Monoclinic Ba3Bi2Sb4 from first principles

This crystal was built from Ba3In2P4 (C2/c) by replacing In by Bi, then replacing P by Sb.

VASP relaxed the cell in PBEsol, with PBE PAW potentials (Sb, Ba_sv_GW, Bi_d), a 520 eV cutoff, Gaussian smearing of 0.02 eV. A copy was also relaxed with the machine-learned potential PET-OMAD-S+D3(BJ).

Computing times, on virtual CPUs of a shared Intel Xeon server
Method | k-points | One run
PBEsol (VASP) | 3×3×3 | not given
TASK (GPAW) | 3×3×3 | 47 min on 8 CPUs
r2SCAN (GPAW) | 3×3×3 | 63 min on 8 CPUs
PET-OMAD-S+D3(BJ) | n/a | under 1 s on 1 CPU
One run is the wall time to compute the 18-atom cell from scratch, at fixed geometry with those k-points, plus any analysis of its bands, orbitals and charges, which differs between methods.

{"space_group": "C2/c (No. 15)", "abc_angstrom": [15.414, 12.876, 6.789], "angles": [90, 95.84, 90], "sites": [["Sb", "8f", 0.0824, 0.3568, 0.3947], ["Sb", "8f", 0.3457, 0.3987, 0.0878], ["Bi", "8f", 0.2115, 0.1206, 0.5152], ["Ba", "4e", 0, 0.1095, 0.25], ["Ba", "8f", 0.3711, 0.1244, 0.0878]]}

At 0 K, PET-OMAD-S+D3(BJ) finds almost no stiffness against one strain.

Property | PBEsol | PET-OMAD-S+D3(BJ)
Formation energy (eV/atom) | −0.629 | −0.619
Volume per atom (Å³) | 37.23 | 35.31

It has no band gap in PBEsol.